Ga4GeTe8 (C2/m)

Ga4GeTe8 was built from Ga4GeSe8 (C2/m; itself made from Ga4GeO8 by substitution) by replacing Se by Te.

How was it computed?
PBE+D3(BJ): plane-wave DFT, gave the structure
r2SCAN: meta-GGA DFT, at the PBE+D3(BJ) geometry

Computing times, on virtual CPUs of a shared Intel Xeon (Granite Rapids) server
Method | k-points | One run
PBE+D3(BJ) | 9×9×9 | 2.5 min on 16 CPUs
r2SCAN | 9×9×9 | 2.3 min on 12 CPUs
One run is the wall time to compute the 13-atom cell from scratch, at fixed geometry with those k-points, plus any analysis of its bands, orbitals and charges, which differs between methods.

An atom moved by 1.1 Å as the cell relaxed, so its bonds may not be those that it was built with. A machine-learned potential finds that this structure, once disturbed, distorts and gains at least 23 meV per atom. The density of states is a broadened average over interpolated bands, and can be 20% or more from the value at the Fermi level itself.

Where are the atoms?
The crystal is monoclinic (C2/m). Its primitive cell in extended XYZ format, in Å:
13
Lattice="0 -4.1244 0 -9.5556 2.0622 -0.6175 -1.7887 2.0622 -11.1341" pbc="T T T"
Ga -7.108 0 -3.91
Ga -4.236 0 -7.842
Ga -1.373 -2.062 -3.785
Ga -9.972 2.062 -7.967
Ge 0 0 0
Te -5.415 -2.062 -4.482
Te -5.929 2.062 -7.269
Te -7.569 0 -1.413
Te -3.775 0 -10.339
Te -8.787 0 -5.914
Te -9.343 0 -9.517
Te -2.002 0 -2.235
Te -2.557 0 -5.838

What does the calculation predict?
Property | PBE+D3(BJ) | r2SCAN
Formation energy (eV/atom) | −0.074 | n/a
Volume per atom (Å³) | 33.40 | n/a
Density of states within 0.4 eV of E_F (states/eV per atom) | 0.25 | 0.20

It has no band gap in PBE+D3(BJ), and the states at the Fermi level are mainly Te p.